Relaxed structures: NbPtGe

In NbPtGe, a fraction x of the Pt atoms was replaced by Pd. Every composition used one cell of 12 atoms with 4 of these sites, and the atoms and the lattice relaxed.

NbPtGe (Pnma), relaxed in LDA (VASP):
{"group": "Pnma", "cell": {"a": 6.38, "b": 3.935, "c": 7.468}, "sites": [["Ge", "4c", 0.2413, 0.75, 0.6238], ["Nb", "4c", 0.0295, 0.25, 0.8261], ["Pt", "4c", 0.1525, 0.25, 0.4374]]}

NbPtGe (Pnma), relaxed in MS-B86bl (VASP):
{"group": "Pnma", "cell": {"a": 6.497, "b": 3.886, "c": 7.528}, "sites": [["Ge", "4c", 0.2294, 0.75, 0.6271], ["Nb", "4c", 0.0267, 0.25, 0.8358], ["Pt", "4c", 0.1552, 0.25, 0.4348]]}

NbPtGe (Pnma), relaxed in r2SCAN+SOC (our DFT code):
{"group": "Pnma", "cell": {"a": 6.512, "b": 3.91, "c": 7.54}, "sites": [["Ge", "4c", 0.233, 0.75, 0.6264], ["Nb", "4c", 0.0274, 0.25, 0.8349], ["Pt", "4c", 0.154, 0.25, 0.4349]]}

NbPtGe (Pnma), relaxed in HSE06 (our DFT code):
{"group": "Pnma", "cell": {"a": 6.532, "b": 3.872, "c": 7.53}, "sites": [["Ge", "4c", 0.2321, 0.75, 0.6289], ["Nb", "4c", 0.0276, 0.25, 0.8381], ["Pt", "4c", 0.1532, 0.25, 0.4364]]}

NbPtGe (Pnma), relaxed in HSEsol (our DFT code):
{"group": "Pnma", "cell": {"a": 6.473, "b": 3.856, "c": 7.47}, "sites": [["Ge", "4c", 0.2335, 0.75, 0.6286], ["Nb", "4c", 0.028, 0.25, 0.8363], ["Pt", "4c", 0.1528, 0.25, 0.437]]}

Nb4PdPt3Ge4 (Pm), relaxed in PBEsol (our DFT code):
{"group": "Pm", "cell": {"a": 6.416, "b": 3.91, "c": 7.504, "beta": 90.24}, "sites": [["Ge", "1a", 0.26, 0, 0.124], ["Ge", "1a", 0.7613, 0, 0.3692], ["Ge", "1b", 0.2389, 0.5, 0.6277], ["Ge", "1b", 0.7408, 0.5, 0.8784], ["Nb", "1a", 0.0275, 0, 0.8244], ["Nb", "1a", 0.532, 0, 0.6682], ["Nb", "1b", 0.4693, 0.5, 0.3323], ["Nb", "1b", 0.9729, 0.5, 0.1758], ["Pd", "1a", 0.649, 0, 0.0606], ["Pt", "1a", 0.1535, 0, 0.438], ["Pt", "1b", 0.3491, 0.5, 0.9383], ["Pt", "1b", 0.8459, 0.5, 0.563]]}

Nb4PdPt3Ge4 (Pm), relaxed in r2SCAN+SOC (our DFT code):
{"group": "Pm", "cell": {"a": 6.52, "b": 3.888, "c": 7.553, "beta": 90.33}, "sites": [["Ge", "1a", 0.2664, 0, 0.127], ["Ge", "1a", 0.7673, 0, 0.3679], ["Ge", "1b", 0.2334, 0.5, 0.629], ["Ge", "1b", 0.734, 0.5, 0.8753], ["Nb", "1a", 0.0257, 0, 0.8319], ["Nb", "1a", 0.5311, 0, 0.6621], ["Nb", "1b", 0.4709, 0.5, 0.3387], ["Nb", "1b", 0.9744, 0.5, 0.168], ["Pd", "1a", 0.6495, 0, 0.0626], ["Pt", "1a", 0.1537, 0, 0.4369], ["Pt", "1b", 0.3472, 0.5, 0.9361], ["Pt", "1b", 0.8464, 0.5, 0.5645]]}

Nb4PdPt3Ge4 (Pm), relaxed in HSEsol (our DFT code):
{"group": "Pm", "cell": {"a": 6.473, "b": 3.838, "c": 7.482, "beta": 90.15}, "sites": [["Ge", "1a", 0.2689, 0, 0.1294], ["Ge", "1a", 0.7655, 0, 0.3668], ["Ge", "1b", 0.2349, 0.5, 0.6296], ["Ge", "1b", 0.7324, 0.5, 0.8735], ["Nb", "1a", 0.025, 0, 0.8345], ["Nb", "1a", 0.5322, 0, 0.6628], ["Nb", "1b", 0.4692, 0.5, 0.3379], ["Nb", "1b", 0.9757, 0.5, 0.1657], ["Pd", "1a", 0.6512, 0, 0.0627], ["Pt", "1a", 0.1509, 0, 0.4397], ["Pt", "1b", 0.3457, 0.5, 0.9356], ["Pt", "1b", 0.8484, 0.5, 0.5618]]}

Nb2PdPtGe2 (Pmc21), relaxed in LDA (VASP):
{"group": "Pmc2_1", "cell": {"a": 3.874, "b": 7.489, "c": 6.413}, "sites": [["Ge", "2a", 0, 0.3744, 0.7618], ["Ge", "2b", 0.5, 0.119, 0.2371], ["Nb", "2a", 0, 0.0803, 0.5286], ["Nb", "2b", 0.5, 0.4199, 0.4697], ["Pd", "2b", 0.5, 0.1898, 0.8506], ["Pt", "2a", 0, 0.3126, 0.1523]]}

Nb2PdPtGe2 (Pmc21), relaxed in MS-B86bl (VASP):
{"group": "Pmc2_1", "cell": {"a": 3.839, "b": 7.558, "c": 6.518}, "sites": [["Ge", "2a", 0, 0.3777, 0.77], ["Ge", "2b", 0.5, 0.1162, 0.2291], ["Nb", "2a", 0, 0.0882, 0.5261], ["Nb", "2b", 0.5, 0.4129, 0.4713], ["Pd", "2b", 0.5, 0.1883, 0.8496], ["Pt", "2a", 0, 0.3142, 0.1539]]}

Nb2PdPtGe2 (Pmc21), relaxed in r2SCAN+SOC (our DFT code):
{"group": "Pmc2_1", "cell": {"a": 3.863, "b": 7.574, "c": 6.527}, "sites": [["Ge", "2a", 0, 0.3771, 0.7665], ["Ge", "2b", 0.5, 0.1176, 0.2323], ["Nb", "2a", 0, 0.0869, 0.5272], ["Nb", "2b", 0.5, 0.4141, 0.4708], ["Pd", "2b", 0.5, 0.1883, 0.8504], ["Pt", "2a", 0, 0.3143, 0.1528]]}

Nb2PdPtGe2 (Pmc21), relaxed in HSE06 (our DFT code):
{"group": "Pmc2_1", "cell": {"a": 3.832, "b": 7.562, "c": 6.537}, "sites": [["Ge", "2a", 0, 0.3784, 0.7677], ["Ge", "2b", 0.5, 0.1162, 0.2308], ["Nb", "2a", 0, 0.0892, 0.5268], ["Nb", "2b", 0.5, 0.412, 0.4715], ["Pd", "2b", 0.5, 0.1884, 0.8502], ["Pt", "2a", 0, 0.3139, 0.153]]}

Nb2PdPtGe2 (Pmc21), relaxed in HSEsol (our DFT code):
{"group": "Pmc2_1", "cell": {"a": 3.817, "b": 7.496, "c": 6.476}, "sites": [["Ge", "2a", 0, 0.3776, 0.7668], ["Ge", "2b", 0.5, 0.1166, 0.2317], ["Nb", "2a", 0, 0.0871, 0.5271], ["Nb", "2b", 0.5, 0.4137, 0.4712], ["Pd", "2b", 0.5, 0.1889, 0.8503], ["Pt", "2a", 0, 0.3135, 0.1529]]}

Nb4Pd3PtGe4 (Pm), relaxed in PBEsol (our DFT code):
{"group": "Pm", "cell": {"a": 6.445, "b": 3.852, "c": 7.536, "beta": 90.32}, "sites": [["Ge", "1a", 0.2633, 0, 0.1257], ["Ge", "1a", 0.7622, 0, 0.3691], ["Ge", "1b", 0.2362, 0.5, 0.6336], ["Ge", "1b", 0.7372, 0.5, 0.8711], ["Nb", "1a", 0.0271, 0, 0.8291], ["Nb", "1a", 0.5311, 0, 0.665], ["Nb", "1b", 0.4673, 0.5, 0.3352], ["Nb", "1b", 0.9728, 0.5, 0.1714], ["Pd", "1a", 0.6497, 0, 0.061], ["Pd", "1b", 0.3518, 0.5, 0.9399], ["Pd", "1b", 0.8498, 0.5, 0.5604], ["Pt", "1a", 0.1515, 0, 0.4384]]}

Nb4Pd3PtGe4 (Pm), relaxed in r2SCAN+SOC (our DFT code):
{"group": "Pm", "cell": {"a": 6.541, "b": 3.838, "c": 7.594, "beta": 90.41}, "sites": [["Ge", "1a", 0.2673, 0, 0.1284], ["Ge", "1a", 0.7663, 0, 0.3676], ["Ge", "1b", 0.2324, 0.5, 0.6347], ["Ge", "1b", 0.7328, 0.5, 0.8687], ["Nb", "1a", 0.0255, 0, 0.8353], ["Nb", "1a", 0.5308, 0, 0.6599], ["Nb", "1b", 0.4679, 0.5, 0.3399], ["Nb", "1b", 0.9739, 0.5, 0.1657], ["Pd", "1a", 0.6496, 0, 0.0625], ["Pd", "1b", 0.3513, 0.5, 0.9384], ["Pd", "1b", 0.8507, 0.5, 0.5609], ["Pt", "1a", 0.1514, 0, 0.4378]]}

Nb4Pd3PtGe4 (Pm), relaxed in HSEsol (our DFT code):
{"group": "Pm", "cell": {"a": 6.482, "b": 3.793, "c": 7.515, "beta": 90.28}, "sites": [["Ge", "1a", 0.2692, 0, 0.1288], ["Ge", "1a", 0.7655, 0, 0.3676], ["Ge", "1b", 0.2327, 0.5, 0.6349], ["Ge", "1b", 0.7312, 0.5, 0.8682], ["Nb", "1a", 0.0241, 0, 0.8362], ["Nb", "1a", 0.5315, 0, 0.6612], ["Nb", "1b", 0.4672, 0.5, 0.3388], ["Nb", "1b", 0.9758, 0.5, 0.1647], ["Pd", "1a", 0.6514, 0, 0.0634], ["Pd", "1b", 0.3499, 0.5, 0.9375], ["Pd", "1b", 0.851, 0.5, 0.5597], ["Pt", "1a", 0.1506, 0, 0.4391]]}

NbPdGe (Pnma), relaxed in PBEsol (our DFT code):
{"group": "Pnma", "cell": {"a": 6.466, "b": 3.818, "c": 7.558}, "sites": [["Ge", "4c", 0.2351, 0.75, 0.6317], ["Nb", "4c", 0.0295, 0.25, 0.835], ["Pd", "4c", 0.1489, 0.25, 0.4392]]}

NbPdGe (Pnma), relaxed in r2SCAN+SOC (our DFT code):
{"group": "Pnma", "cell": {"a": 6.558, "b": 3.806, "c": 7.623}, "sites": [["Ge", "4c", 0.2321, 0.75, 0.6336], ["Nb", "4c", 0.0289, 0.25, 0.8397], ["Pd", "4c", 0.1484, 0.25, 0.4385]]}

NbPdGe (Pnma), relaxed in HSE06 (our DFT code):
{"group": "Pnma", "cell": {"a": 6.564, "b": 3.773, "c": 7.616}, "sites": [["Ge", "4c", 0.2303, 0.75, 0.6345], ["Nb", "4c", 0.0281, 0.25, 0.8419], ["Pd", "4c", 0.149, 0.25, 0.4378]]}

NbPdGe (Pnma), relaxed in HSEsol (our DFT code):
{"group": "Pnma", "cell": {"a": 6.494, "b": 3.763, "c": 7.54}, "sites": [["Ge", "4c", 0.2314, 0.75, 0.6335], ["Nb", "4c", 0.0282, 0.25, 0.8393], ["Pd", "4c", 0.149, 0.25, 0.4383]]}
